Relaxed structures: Sc3In2N5

In Sc3In2N5, one In atom in 6 was replaced by Zn, Zr or Pb. All runs used one cell of 30 atoms, in which the atoms and the lattice relaxed.

Zn substituting for In in Sc3In2N5 (C2/m), 1 in 6, relaxed in PBEsol (Quantum ESPRESSO):
30
Lattice="-5.2979 -4.7898 -0.0446 -5.2979 4.7898 -0.0446 3.7958 0 -6.7999" pbc="T T T"
N -2.964 -3.194 -6.245
N -2.963 0 -6.245
N -2.964 3.194 -6.245
Sc -4.39 -1.581 -5.48
Sc 0.914 0 -5.471
Sc -4.39 1.581 -5.48
N -0.486 -1.593 -4.856
N -5.785 0 -4.929
N -0.486 1.593 -4.856
In -1.929 -3.206 -4.135
In -1.984 0 -4.138
In -1.929 3.206 -4.135
N -3.409 -1.588 -3.44
N 1.892 0 -3.4
N -3.409 1.588 -3.44
In -4.845 -3.166 -2.742
Zn -4.816 0 -2.651
In -4.845 3.166 -2.742
N -6.307 -1.582 -2.036
N -1.02 0 -2
N -6.307 1.582 -2.036
Sc -2.442 -1.591 -1.394
Sc -7.682 0 -1.444
Sc -2.442 1.591 -1.394
N -3.837 -3.188 -0.653
N -3.837 0 -0.654
N -3.837 3.188 -0.653
Sc -5.303 -1.59 -0.071
Sc -5.303 1.59 -0.071
Sc 0.004 0 -0.008

Zr substituting for In in Sc3In2N5 (C2/m), 1 in 6, relaxed in PBEsol (Quantum ESPRESSO):
30
Lattice="-5.3149 -4.8114 -0.0111 -5.3149 4.8114 -0.0111 3.8512 0 -6.8311" pbc="T T T"
Sc -6.776 0 -6.852
Sc -1.468 -1.609 -6.835
Sc -1.468 1.609 -6.835
N -2.943 -3.216 -6.224
N -2.939 0 -6.212
N -2.943 3.216 -6.224
Sc -4.353 -1.604 -5.515
Sc 0.966 0 -5.494
Sc -4.353 1.604 -5.515
N -0.462 -1.606 -4.839
N -5.733 0 -4.811
N -0.462 1.606 -4.839
In -1.949 -3.199 -4.139
In -1.922 0 -4.148
In -1.949 3.199 -4.139
N -8.694 0 -3.451
N -3.421 -1.569 -3.405
N -3.421 1.569 -3.405
In -4.844 -3.218 -2.71
Zr -4.84 0 -2.726
In -4.844 3.218 -2.71
N -6.284 -1.551 -2.007
N -1 0 -2.002
N -6.284 1.551 -2.007
Sc -7.749 0 -1.35
Sc -2.419 -1.612 -1.348
Sc -2.419 1.612 -1.348
N -3.879 0 -0.719
N -3.841 -3.21 -0.629
N -3.841 3.21 -0.629

Pb substituting for In in Sc3In2N5 (C2/m), 1 in 6, relaxed in PBEsol (Quantum ESPRESSO):
30
Lattice="-5.3362 -4.8404 -0.0266 -5.3362 4.8404 -0.0266 3.8469 0 -6.897" pbc="T T T"
Sc -1.496 -1.619 -6.9
Sc -1.496 1.619 -6.9
N -2.964 -3.233 -6.319
N -2.973 0 -6.29
N -2.964 3.233 -6.319
Sc -4.396 -1.621 -5.595
Sc -4.396 1.621 -5.595
Sc 0.951 0 -5.529
N -5.834 0 -5.016
N -0.462 -1.623 -4.899
N -0.462 1.623 -4.899
In -1.954 -3.239 -4.216
In -1.944 0 -4.2
In -1.954 3.239 -4.216
N -3.368 -1.67 -3.511
N -8.738 0 -3.493
N -3.368 1.67 -3.511
In -4.867 -3.234 -2.758
Pb -4.858 0 -2.76
In -4.867 3.234 -2.758
N -6.388 -1.633 -1.98
N -1.031 0 -2.028
N -6.388 1.633 -1.98
Sc -2.425 -1.618 -1.368
Sc -7.784 0 -1.395
Sc -2.425 1.618 -1.368
N -3.87 -3.219 -0.648
N -3.861 0 -0.577
N -3.87 3.219 -0.648
Sc -0.01 0 -0.028
